Relaxed structures: LaYIr2Zn

Hydrostatic pressure was applied to LaYIr2Zn. The atoms and the lattice relaxed at each pressure.

LaYIr2Zn (Pmmn), relaxed in r2SCAN (VASP):
{"group": "Pmmn", "origin": 2, "cell": {"a": 5.902, "b": 8.47, "c": 8.401}, "sites": [["Ir", "4f", 0.0086, 0.75, 0.6207], ["Ir", "4f", 0.012, 0.75, 0.1306], ["La", "4e", 0.25, 0.5505, 0.871], ["Y", "4e", 0.25, 0.5516, 0.3798], ["Zn", "2a", 0.25, 0.25, 0.1268], ["Zn", "2a", 0.25, 0.25, 0.6229]]}

LaYIr2Zn (Pmmn), relaxed in PBEsol (VASP):
{"group": "Pmmn", "origin": 2, "cell": {"a": 5.814, "b": 8.387, "c": 8.364}, "sites": [["Ir", "4f", 0.011, 0.75, 0.6212], ["Ir", "4f", 0.0126, 0.75, 0.1302], ["La", "4e", 0.25, 0.5498, 0.8716], ["Y", "4e", 0.25, 0.5505, 0.3791], ["Zn", "2a", 0.25, 0.25, 0.1269], ["Zn", "2a", 0.25, 0.25, 0.6227]]}

LaYIr2Zn (Pmmn), relaxed in BEEF-vdW (VASP):
{"group": "Pmmn", "origin": 2, "cell": {"a": 5.962, "b": 8.499, "c": 8.512}, "sites": [["Ir", "4f", 0.0116, 0.75, 0.6201], ["Ir", "4f", 0.016, 0.75, 0.1319], ["La", "4e", 0.25, 0.5495, 0.8711], ["Y", "4e", 0.25, 0.5501, 0.3804], ["Zn", "2a", 0.25, 0.25, 0.1266], ["Zn", "2a", 0.25, 0.25, 0.623]]}

LaYIr2Zn (Pmmn), at 1.5 GPa, relaxed in r2SCAN (VASP):
{"group": "Pmmn", "origin": 2, "cell": {"a": 5.879, "b": 8.424, "c": 8.374}, "sites": [["Ir", "4f", 0.0085, 0.75, 0.6208], ["Ir", "4f", 0.0116, 0.75, 0.1305], ["La", "4e", 0.25, 0.5507, 0.8712], ["Y", "4e", 0.25, 0.5514, 0.3795], ["Zn", "2a", 0.25, 0.25, 0.1268], ["Zn", "2a", 0.25, 0.25, 0.6229]]}

LaYIr2Zn (Pmmn), at 1.5 GPa, relaxed in PBEsol (VASP):
{"group": "Pmmn", "origin": 2, "cell": {"a": 5.792, "b": 8.346, "c": 8.337}, "sites": [["Ir", "4f", 0.011, 0.75, 0.6212], ["Ir", "4f", 0.0121, 0.75, 0.1302], ["La", "4e", 0.25, 0.5499, 0.8719], ["Y", "4e", 0.25, 0.5503, 0.3788], ["Zn", "2a", 0.25, 0.25, 0.127], ["Zn", "2a", 0.25, 0.25, 0.6226]]}

LaYIr2Zn (Pmmn), at 1.5 GPa, relaxed in BEEF-vdW (VASP):
{"group": "Pmmn", "origin": 2, "cell": {"a": 5.935, "b": 8.453, "c": 8.479}, "sites": [["Ir", "4f", 0.0116, 0.75, 0.6201], ["Ir", "4f", 0.0153, 0.75, 0.1318], ["La", "4e", 0.25, 0.5497, 0.8715], ["Y", "4e", 0.25, 0.5499, 0.3801], ["Zn", "2a", 0.25, 0.25, 0.1266], ["Zn", "2a", 0.25, 0.25, 0.6229]]}

LaYIr2Zn (Pmmn), at 3 GPa, relaxed in r2SCAN (VASP):
{"group": "Pmmn", "origin": 2, "cell": {"a": 5.857, "b": 8.383, "c": 8.348}, "sites": [["Ir", "4f", 0.0086, 0.75, 0.6208], ["Ir", "4f", 0.0112, 0.75, 0.1304], ["La", "4e", 0.25, 0.5509, 0.8715], ["Y", "4e", 0.25, 0.5512, 0.3793], ["Zn", "2a", 0.25, 0.25, 0.1269], ["Zn", "2a", 0.25, 0.25, 0.6228]]}

LaYIr2Zn (Pmmn), at 3 GPa, relaxed in PBEsol (VASP):
{"group": "Pmmn", "origin": 2, "cell": {"a": 5.772, "b": 8.306, "c": 8.312}, "sites": [["Ir", "4f", 0.0111, 0.75, 0.6211], ["Ir", "4f", 0.0118, 0.75, 0.1302], ["La", "4e", 0.25, 0.55, 0.8722], ["Y", "4e", 0.25, 0.5501, 0.3786], ["Zn", "2a", 0.25, 0.25, 0.1271], ["Zn", "2a", 0.25, 0.25, 0.6225]]}

LaYIr2Zn (Pmmn), at 3 GPa, relaxed in BEEF-vdW (VASP):
{"group": "Pmmn", "origin": 2, "cell": {"a": 5.909, "b": 8.412, "c": 8.448}, "sites": [["Ir", "4f", 0.0116, 0.75, 0.6202], ["Ir", "4f", 0.0147, 0.75, 0.1317], ["La", "4e", 0.25, 0.5498, 0.8718], ["Y", "4e", 0.25, 0.5497, 0.3798], ["Zn", "2a", 0.25, 0.25, 0.1267], ["Zn", "2a", 0.25, 0.25, 0.6228]]}

LaYIr2Zn (Pmmn), at 4.5 GPa, relaxed in r2SCAN (VASP):
{"group": "Pmmn", "origin": 2, "cell": {"a": 5.836, "b": 8.346, "c": 8.324}, "sites": [["Ir", "4f", 0.0086, 0.75, 0.6208], ["Ir", "4f", 0.0109, 0.75, 0.1304], ["La", "4e", 0.25, 0.551, 0.8717], ["Y", "4e", 0.25, 0.551, 0.3791], ["Zn", "2a", 0.25, 0.25, 0.1268], ["Zn", "2a", 0.25, 0.25, 0.6228]]}

LaYIr2Zn (Pmmn), at 4.5 GPa, relaxed in PBEsol (VASP):
{"group": "Pmmn", "origin": 2, "cell": {"a": 5.752, "b": 8.269, "c": 8.288}, "sites": [["Ir", "4f", 0.0111, 0.75, 0.6211], ["Ir", "4f", 0.0115, 0.75, 0.1302], ["La", "4e", 0.25, 0.5501, 0.8724], ["Y", "4e", 0.25, 0.5499, 0.3784], ["Zn", "2a", 0.25, 0.25, 0.1272], ["Zn", "2a", 0.25, 0.25, 0.6224]]}

LaYIr2Zn (Pmmn), at 4.5 GPa, relaxed in BEEF-vdW (VASP):
{"group": "Pmmn", "origin": 2, "cell": {"a": 5.884, "b": 8.372, "c": 8.419}, "sites": [["Ir", "4f", 0.0115, 0.75, 0.6202], ["Ir", "4f", 0.0143, 0.75, 0.1317], ["La", "4e", 0.25, 0.5499, 0.872], ["Y", "4e", 0.25, 0.5496, 0.3796], ["Zn", "2a", 0.25, 0.25, 0.1267], ["Zn", "2a", 0.25, 0.25, 0.6227]]}

LaYIr2Zn (Pmmn), at 6 GPa, relaxed in r2SCAN (VASP):
{"group": "Pmmn", "origin": 2, "cell": {"a": 5.816, "b": 8.306, "c": 8.301}, "sites": [["Ir", "4f", 0.009, 0.75, 0.6208], ["Ir", "4f", 0.0103, 0.75, 0.1303], ["La", "4e", 0.25, 0.5512, 0.8721], ["Y", "4e", 0.25, 0.5509, 0.3787], ["Zn", "2a", 0.25, 0.25, 0.1274], ["Zn", "2a", 0.25, 0.25, 0.6225]]}

LaYIr2Zn (Pmmn), at 6 GPa, relaxed in PBEsol (VASP):
{"group": "Pmmn", "origin": 2, "cell": {"a": 5.732, "b": 8.233, "c": 8.268}, "sites": [["Ir", "4f", 0.0113, 0.75, 0.6211], ["Ir", "4f", 0.0114, 0.75, 0.1302], ["La", "4e", 0.25, 0.5502, 0.8726], ["Y", "4e", 0.25, 0.5497, 0.3783], ["Zn", "2a", 0.25, 0.25, 0.1272], ["Zn", "2a", 0.25, 0.25, 0.6224]]}

LaYIr2Zn (Pmmn), at 6 GPa, relaxed in BEEF-vdW (VASP):
{"group": "Pmmn", "origin": 2, "cell": {"a": 5.86, "b": 8.333, "c": 8.394}, "sites": [["Ir", "4f", 0.0115, 0.75, 0.6203], ["Ir", "4f", 0.0139, 0.75, 0.1317], ["La", "4e", 0.25, 0.5501, 0.8723], ["Y", "4e", 0.25, 0.5494, 0.3793], ["Zn", "2a", 0.25, 0.25, 0.1267], ["Zn", "2a", 0.25, 0.25, 0.6227]]}
